Relaxed structures: BaBiF6

In BaBiF6 at 8 GPa, every Ba atom was replaced by Mg or Sr. Each began in the structure of BaBiF6, and the atoms and the lattice relaxed at 8 GPa within its symmetry.

BaBiF6 (R-3m), at 8 GPa, relaxed in OFR2 (VASP):
{"group": "R-3m", "cell": {"a": 7.305, "c": 7.44}, "sites": [["Ba", "3a", 0, 0, 0], ["Bi", "3b", 0, 0, 0.5], ["F", "18h", 0.0836, 0.5418, 0.3557]]}

BaBiF6 (R-3m), at 8 GPa, relaxed in LDA (SIESTA):
{"group": "R-3m", "cell": {"a": 7.218, "c": 7.419}, "sites": [["Ba", "3a", 0, 0, 0], ["Bi", "3b", 0, 0, 0.5], ["F", "18h", 0.0833, 0.5417, 0.3604]]}

MgBiF6 (R-3m), at 8 GPa, relaxed in r2SCAN (VASP) (doubtful):
{"group": "R-3m", "cell": {"a": 6.57, "c": 7.593}, "sites": [["Bi", "3b", 0, 0, 0.5], ["F", "18h", 0.0654, 0.5327, 0.3603], ["Mg", "3a", 0, 0, 0]]}

MgBiF6 (R-3m), at 8 GPa, relaxed in PBEsol (VASP):
{"group": "R-3m", "cell": {"a": 6.577, "c": 7.566}, "sites": [["Bi", "3b", 0, 0, 0.5], ["F", "18h", 0.0655, 0.5327, 0.3609], ["Mg", "3a", 0, 0, 0]]}

MgBiF6 (R-3m), at 8 GPa, relaxed in OFR2 (VASP):
{"group": "R-3m", "cell": {"a": 6.538, "c": 7.574}, "sites": [["Bi", "3b", 0, 0, 0.5], ["F", "18h", 0.0652, 0.5326, 0.3619], ["Mg", "3a", 0, 0, 0]]}

MgBiF6 (R-3m), at 8 GPa, relaxed in LDA (SIESTA):
{"group": "R-3m", "cell": {"a": 6.434, "c": 7.611}, "sites": [["Bi", "3b", 0, 0, 0.5], ["F", "18h", 0.0662, 0.5331, 0.3674], ["Mg", "3a", 0, 0, 0]]}

SrBiF6 (R-3m), at 8 GPa, relaxed in r2SCAN (VASP):
{"group": "R-3m", "cell": {"a": 7.096, "c": 7.43}, "sites": [["Bi", "3b", 0, 0, 0.5], ["F", "18h", 0.0802, 0.5401, 0.3589], ["Sr", "3a", 0, 0, 0]]}

SrBiF6 (R-3m), at 8 GPa, relaxed in PBEsol (VASP):
{"group": "R-3m", "cell": {"a": 7.08, "c": 7.404}, "sites": [["Bi", "3b", 0, 0, 0.5], ["F", "18h", 0.0796, 0.5398, 0.3597], ["Sr", "3a", 0, 0, 0]]}

SrBiF6 (R-3m), at 8 GPa, relaxed in OFR2 (VASP):
{"group": "R-3m", "cell": {"a": 7.061, "c": 7.399}, "sites": [["Bi", "3b", 0, 0, 0.5], ["F", "18h", 0.0796, 0.5398, 0.3604], ["Sr", "3a", 0, 0, 0]]}

SrBiF6 (R-3m), at 8 GPa, relaxed in LDA (SIESTA):
{"group": "R-3m", "cell": {"a": 6.952, "c": 7.39}, "sites": [["Bi", "3b", 0, 0, 0.5], ["F", "18h", 0.0793, 0.5396, 0.3654], ["Sr", "3a", 0, 0, 0]]}
